LaGaSe2 (P21)

The starting structure is a calculated one from the Alexandria database (agm002066603).

Structure relaxed by PBEsol in our DFT code. Relaxed separately: the hybrid HSE06 (our DFT code) and the hybrid HISS+SOC (our DFT code).

Computing times, on virtual CPUs of a shared AMD EPYC server
Method | k-points | One run
PBEsol (our DFT code) | 7×4×4 | 66 s on 1 CPU
r2SCAN (VASP) | 7×4×4 | not given
TASK (VASP) | 7×4×4 | not given
HSE06 (our DFT code) | 4×3×3 | 2.1 min on 1 CPU
HISS+SOC (our DFT code) | 4×3×3 | 4.3 min on 8 CPUs
One run is the wall time to compute the 8-atom cell from scratch, at fixed geometry with those k-points, plus any analysis of its bands, orbitals and charges, which differs between methods. Semilocal runs correct the energies, forces and stresses of HSE06 (our DFT code) and HISS+SOC (our DFT code) for a coarse k-mesh, and a single run's time leaves them out.

HISS is a doubly range-separated hybrid on PBE, with exact exchange only at middle range. The HSE06 k-mesh is coarse, which can put its gap about 0.05 eV off.

data_LaGaSe2
_symmetry_space_group_name_H-M 'P21'
_symmetry_Int_Tables_number 4
_cell_length_a 4.054
_cell_length_b 6.834
_cell_length_c 7.201
_cell_angle_alpha 90
_cell_angle_beta 106.16
_cell_angle_gamma 90
loop_
_atom_site_label
_atom_site_fract_x
_atom_site_fract_y
_atom_site_fract_z
Ga1 0.1736 0.554 0.2736
Se1 0.2672 0.3084 0.5402
Se2 0.5428 0.3174 0.0867
La1 0.095 0.0012 0.1882

At 0 K, PBEsol finds a vibration that is very soft or unstable, though r2SCAN in the program VASP finds no imaginary vibration at the zone centre.

Band gap (eV): PBEsol gives 0.52, HSE06 gives 1.06, HISS+SOC gives 1.27
Formation energy (eV/atom): PBEsol gives −1.375, HSE06 gives −1.525
Volume per atom (Å³): PBEsol gives 23.96, HSE06 gives 25.04, HISS+SOC gives 25.04
Bulk modulus (GPa): PBEsol gives 58, HSE06 gives 54, HISS+SOC gives 56
Harmonic-mean electron mass (m_e): PBEsol gives 0.331, HSE06 gives 0.352, HISS+SOC gives 0.365
Harmonic-mean hole mass (m_e): PBEsol gives 0.44, HSE06 gives 0.54

In PBEsol the gap is indirect. PBEsol in the program GPAW has no result, as it didn't converge within the allowed steps. r2SCAN in the program GPAW has no result, as it didn't converge within the allowed steps.